Relaxed structures from a DFT study of Ge (Fd-3m) with B on 0.781% of the Ge sites (3.4×10²⁰ cm⁻³); periodic array of neutral dopants, at the undoped r2SCAN lattice

They can include metastable forms, forms that only their symmetry keeps from distorting, and reference structures, such as a clean host or a free molecule. Many lattices were held, and may come from another functional.

A doped cell (1 B and 127 Ge atoms), relaxed in r2SCAN on the undoped crystal's lattice:
128
Lattice="0 11.353 11.353 11.353 0 11.353 11.353 11.353 0" pbc="T T T"
Ge 0.655 0.692 0.655
Ge 3.543 3.545 0.706
Ge 6.389 6.391 0.706
Ge 9.242 9.279 0.655
Ge 3.548 0.705 3.548
Ge 0.706 3.545 3.543
Ge 3.548 6.386 3.548
Ge 9.229 6.386 3.548
Ge 6.389 9.227 3.543
Ge 12.063 9.224 3.54
Ge 9.224 12.063 3.536
Ge 6.389 3.545 3.553
Ge 4.967 4.967 4.967
Ge 7.803 7.803 4.964
Ge 10.642 10.644 4.961
Ge 13.484 13.484 4.964
Ge 6.441 0.692 6.441
Ge 3.553 3.545 6.389
Ge 9.242 3.493 6.441
Ge 0.706 6.391 6.389
Ge 6.389 6.381 6.389
Ge 12.063 6.378 6.386
Ge 3.543 9.227 6.389
Ge 9.225 9.222 6.383
Ge 14.909 9.224 6.386
Ge 6.383 12.063 6.383
Ge 12.065 12.062 6.383
Ge 9.223 14.903 6.383
Ge 7.804 4.951 7.804
Ge 4.964 7.803 7.803
Ge 10.642 7.799 7.806
Ge 7.803 10.642 7.803
Ge 13.488 10.644 7.806
Ge 10.645 13.483 7.803
Ge 16.336 13.483 7.804
Ge 13.484 16.322 7.803
B 9.224 0.71 9.224
Ge 6.441 3.493 9.242
Ge 12.008 3.493 9.207
Ge 3.548 6.386 9.229
Ge 9.224 6.374 9.224
Ge 14.901 6.386 9.22
Ge 6.383 9.222 9.225
Ge 12.065 9.222 9.223
Ge 0.655 9.279 9.242
Ge 17.794 9.279 9.207
Ge 3.536 12.063 9.224
Ge 9.224 12.063 9.224
Ge 14.913 12.063 9.224
Ge 6.383 14.903 9.223
Ge 12.065 14.903 9.225
Ge 9.224 17.751 9.224
Ge 19.329 13.311 10.473
Ge 10.645 4.951 10.645
Ge 7.806 7.799 10.642
Ge 13.484 7.803 10.646
Ge 4.961 10.644 10.642
Ge 10.645 10.642 10.645
Ge 16.336 10.642 10.645
Ge 7.803 13.483 10.645
Ge 13.488 13.481 10.642
Ge 10.642 16.326 10.642
Ge 16.344 16.296 10.635
Ge 13.458 19.182 10.635
Ge 9.207 3.493 12.008
Ge 17.794 12.08 12.008
Ge 6.386 6.378 12.063
Ge 12.059 6.381 12.059
Ge 3.54 9.224 12.063
Ge 9.223 9.222 12.065
Ge 14.906 9.227 12.059
Ge 6.383 12.062 12.065
Ge 12.065 12.063 12.065
Ge 9.225 14.903 12.065
Ge 14.909 14.901 12.063
Ge 12.063 17.747 12.063
Ge 13.481 4.967 13.481
Ge 10.646 7.803 13.484
Ge 16.32 7.805 13.481
Ge 7.806 10.644 13.488
Ge 13.484 10.641 13.484
Ge 19.157 10.642 13.466
Ge 4.964 13.484 13.484
Ge 10.642 13.481 13.488
Ge 16.344 13.473 13.458
Ge 21.998 13.483 13.466
Ge 7.803 16.322 13.484
Ge 13.481 16.319 13.481
Ge 19.167 16.296 13.458
Ge 10.635 19.182 13.458
Ge 16.321 19.159 13.481
Ge 13.458 22.005 13.458
Ge 9.22 6.386 14.901
Ge 6.386 9.224 14.909
Ge 12.059 9.227 14.906
Ge 9.224 12.063 14.913
Ge 14.901 12.067 14.901
Ge 12.063 14.901 14.909
Ge 17.739 14.901 14.893
Ge 14.901 17.739 14.901
Ge 13.481 7.805 16.32
Ge 10.645 10.642 16.336
Ge 16.317 10.641 16.317
Ge 7.804 13.483 16.336
Ge 13.458 13.473 16.344
Ge 19.159 13.481 16.314
Ge 10.635 16.296 16.344
Ge 16.321 16.319 16.321
Ge 21.999 16.322 16.317
Ge 13.481 19.159 16.321
Ge 19.167 19.182 16.344
Ge 16.344 22.005 16.344
Ge 14.893 14.901 17.739
Ge 17.739 17.747 17.739
Ge 9.207 9.279 17.794
Ge 12.008 12.08 17.794
Ge 13.466 10.642 19.157
Ge 16.314 13.481 19.159
Ge 13.458 16.296 19.167
Ge 19.159 16.326 19.159
Ge 16.344 19.182 19.167
Ge 21.998 19.174 19.157
Ge 10.473 13.311 19.329
Ge 19.329 22.167 19.329
Ge 21.826 22.167 21.826
Ge 13.466 13.483 21.998
Ge 16.317 16.322 21.999
Ge 19.157 19.174 21.998
